Monoclinic Sc2Sb2Se3S3 from first principles

Sc2Sb2Se3S3 was modelled from ScSbSe3 (P21/m) by replacing 50% of the Se by S in an ordered pattern.

We optimised the atoms and lattice with plane-wave HSE06+D3 in VASP, keeping the symmetry. For comparison we relaxed it with r2SCAN+D3(BJ) (our DFT code) and the machine-learned potential PET-OMat-S+D3(BJ).

Computing times, on virtual CPUs of a shared AMD EPYC server
Method | k-points | One run
HSE06+D3 (VASP) | 3×4×2 | not given
r2SCAN+D3(BJ) (our DFT code) | 4×7×3 | 1.8 min on 1 CPU
r2SCAN+rVV10 (our DFT code) | 4×7×3 | 55 s on 1 CPU
RS-DDH+SOC (our DFT code) | 2×4×2 | 4.8 min on 4 CPUs
PET-OMat-S+D3(BJ) | n/a | under 1 s on 1 CPU
One run is the wall time to compute the 10-atom cell from scratch, at fixed geometry with those k-points, plus any analysis of its bands, orbitals and charges, which differs between methods. One run of RS-DDH+SOC (our DFT code) leaves out the run for its permittivity. Semilocal runs correct the energies, forces and stresses of HSE06+D3 (VASP) for a coarse k-mesh, and a single run's time leaves them out.

Spin-orbit coupling is left out of the properties listed below, though the crystal holds Sb. The formation energy's elemental references include the S8 molecule. HSE06+D3 (VASP): In tests on layered crystals, this functional mostly had a layer's own lattice within 1%, but put the layers 2 to 3% too far apart. The HSE06+D3 k-mesh is coarse, which can put its gap about 0.05 eV off.

The crystal is monoclinic (Pm). Its primitive cell in POSCAR format:
Sc2Sb2Se3S3
1.0
6.8792 0 0.075
0 3.8069 0
0.051 0 9.5893
Sc Se S Sb
2 3 3 2
Direct
0.075 0.75 0.3308
0.9303 0.25 0.6735
0.0856 0.75 0.8362
0.4084 0.75 0.156
0.7759 0.75 0.5105
0.9162 0.25 0.1878
0.5926 0.25 0.8196
0.2133 0.25 0.49
0.4157 0.75 0.6949
0.587 0.25 0.3007

Property | HSE06+D3 | r2SCAN+D3(BJ) | PET-OMat-S+D3(BJ)
Band gap (eV) | 1.21 | 0.81 | n/a
Formation energy (eV/atom) | n/a | −1.199 | −1.073
Volume per atom (Å³) | 25.11 | 24.75 | 24.12
Bulk modulus (GPa) | n/a | n/a | 37
Harmonic-mean electron mass (m_e) | n/a | 0.706 | n/a

In HSE06+D3 the gap is indirect; the conduction edge is mainly Sc d and Sb p. Local-orbital LDA in the program SIESTA disagrees on the harmonic-mean electron mass, giving 0.895 m_e.

At 0 K, rVV10 in our DFT code finds no imaginary vibration at the zone centre. Its HSE06+D3 energy of mixing from ScSbSe3 and ScSbS3 in the P21/m structure is +10 meV/atom.